Relaxed structures: AgInSe2

In AgInSe2, every Ag atom was replaced by Na, K or Au. Each began in the structure of AgInSe2, and the atoms and the lattice relaxed within its symmetry.

AgInSe2 (I-42d), relaxed in PBEsol (VASP):
{"group": "I-42d", "cell": {"a": 6.065, "c": 11.884}, "sites": [["Ag", "4a", 0, 0, 0], ["In", "4b", 0, 0, 0.5], ["Se", "8d", 0.2496, 0.75, 0.125]]}

AgInSe2 (I-42d), relaxed in TM (VASP):
{"group": "I-42d", "cell": {"a": 6.13, "c": 11.746}, "sites": [["Ag", "4a", 0, 0, 0], ["In", "4b", 0, 0, 0.5], ["Se", "8d", 0.2454, 0.75, 0.625]]}

AgInSe2 (I-42d), relaxed in M06-SX (VASP):
{"group": "I-42d", "cell": {"a": 6.173, "c": 11.736}, "sites": [["Ag", "4a", 0, 0, 0], ["In", "4b", 0, 0, 0.5], ["Se", "8d", 0.2385, 0.75, 0.625]]}

NaInSe2 (I-42d), relaxed in PBEsol (VASP):
{"group": "I-42d", "cell": {"a": 6.777, "c": 10.432}, "sites": [["In", "4b", 0, 0, 0.5], ["Na", "4a", 0, 0, 0], ["Se", "8d", 0.2147, 0.75, 0.625]]}

NaInSe2 (I-42d), relaxed in TM (VASP) (doubtful: it relaxed to a cell whose proportions differ from the given one's by over 8%):
{"group": "I-42d", "cell": {"a": 6.925, "c": 9.648}, "sites": [["In", "4b", 0, 0, 0.5], ["Na", "4a", 0, 0, 0], ["Se", "8d", 0.2163, 0.75, 0.625]]}

NaInSe2 (I-42d), relaxed in HSE06 (VASP):
{"group": "I-42d", "cell": {"a": 6.69, "c": 10.976}, "sites": [["In", "4b", 0, 0, 0.5], ["Na", "4a", 0, 0, 0], ["Se", "8d", 0.2131, 0.75, 0.625]]}

KInSe2 (I-42d), unstable to distortion according to a learned potential, relaxed in PBEsol (VASP):
{"group": "I-42d", "cell": {"a": 7.517, "c": 9.071}, "sites": [["In", "4b", 0, 0, 0.5], ["K", "4a", 0, 0, 0], ["Se", "8d", 0.1821, 0.75, 0.625]]}

KInSe2 (I-42d), unstable to distortion according to a learned potential, relaxed in r2SCAN (VASP):
{"group": "I-42d", "cell": {"a": 7.552, "c": 9.185}, "sites": [["In", "4b", 0, 0, 0.5], ["K", "4a", 0, 0, 0], ["Se", "8d", 0.1799, 0.75, 0.625]]}

KInSe2 (I-42d), unstable to distortion according to a learned potential, relaxed in TM (VASP):
{"group": "I-42d", "cell": {"a": 7.589, "c": 8.627}, "sites": [["In", "4b", 0, 0, 0.5], ["K", "4a", 0, 0, 0], ["Se", "8d", 0.1833, 0.75, 0.625]]}

KInSe2 (I-42d), unstable to distortion according to a learned potential, relaxed in M06-SX (VASP):
{"group": "I-42d", "cell": {"a": 7.61, "c": 8.775}, "sites": [["In", "4b", 0, 0, 0.5], ["K", "4a", 0, 0, 0], ["Se", "8d", 0.1792, 0.75, 0.625]]}

AuInSe2 (I-42d), unstable to distortion according to a learned potential, relaxed in r2SCAN (VASP):
{"group": "I-42d", "cell": {"a": 6.064, "c": 12.024}, "sites": [["Au", "4a", 0, 0, 0], ["In", "4b", 0, 0, 0.5], ["Se", "8d", 0.2477, 0.75, 0.125]]}

AuInSe2 (I-42d), unstable to distortion according to a learned potential, relaxed in TM (VASP):
{"group": "I-42d", "cell": {"a": 6.046, "c": 11.931}, "sites": [["Au", "4a", 0, 0, 0], ["In", "4b", 0, 0, 0.5], ["Se", "8d", 0.247, 0.75, 0.125]]}

AuInSe2 (I-42d), unstable to distortion according to a learned potential, relaxed in HSE06 (VASP):
{"group": "I-42d", "cell": {"a": 6.069, "c": 12.013}, "sites": [["Au", "4a", 0, 0, 0], ["In", "4b", 0, 0, 0.5], ["Se", "8d", 0.2499, 0.75, 0.625]]}

AuInSe2 (I-42d), unstable to distortion according to a learned potential, relaxed in M06-SX (VASP):
{"group": "I-42d", "cell": {"a": 6.083, "c": 11.925}, "sites": [["Au", "4a", 0, 0, 0], ["In", "4b", 0, 0, 0.5], ["Se", "8d", 0.2446, 0.75, 0.625]]}

AuInSe2 (I-42d), unstable to distortion according to a learned potential, relaxed in LDA (SIESTA):
{"group": "I-42d", "cell": {"a": 6.007, "c": 12.016}, "sites": [["Au", "4a", 0, 0, 0], ["In", "4b", 0, 0, 0.5], ["Se", "8d", 0.2455, 0.75, 0.125]]}

AuInSe2 (I-42d), held on the lattice of AgInSe2, relaxed in PBEsol (VASP):
{"group": "I-42d", "cell": {"a": 6.065, "c": 11.884}, "sites": [["Au", "4a", 0, 0, 0], ["In", "4b", 0, 0, 0.5], ["Se", "8d", 0.2429, 0.75, 0.125]]}

AuInSe2 (I-42d), held on the lattice of AgInSe2, relaxed in r2SCAN (VASP):
{"group": "I-42d", "cell": {"a": 6.148, "c": 11.881}, "sites": [["Au", "4a", 0, 0, 0], ["In", "4b", 0, 0, 0.5], ["Se", "8d", 0.2485, 0.75, 0.125]]}

AuInSe2 (I-42d), held on the lattice of AgInSe2, relaxed in TM (VASP):
{"group": "I-42d", "cell": {"a": 6.131, "c": 11.748}, "sites": [["Au", "4a", 0, 0, 0], ["In", "4b", 0, 0, 0.5], ["Se", "8d", 0.2477, 0.75, 0.125]]}

AuInSe2 (I-42d), held on the lattice of AgInSe2, relaxed in HSE06 (VASP):
{"group": "I-42d", "cell": {"a": 6.158, "c": 11.912}, "sites": [["Au", "4a", 0, 0, 0], ["In", "4b", 0, 0, 0.5], ["Se", "8d", 0.2489, 0.75, 0.625]]}

AuInSe2 (I-42d), held on the lattice of AgInSe2, relaxed in M06-SX (VASP):
{"group": "I-42d", "cell": {"a": 6.173, "c": 11.734}, "sites": [["Au", "4a", 0, 0, 0], ["In", "4b", 0, 0, 0.5], ["Se", "8d", 0.2435, 0.75, 0.625]]}
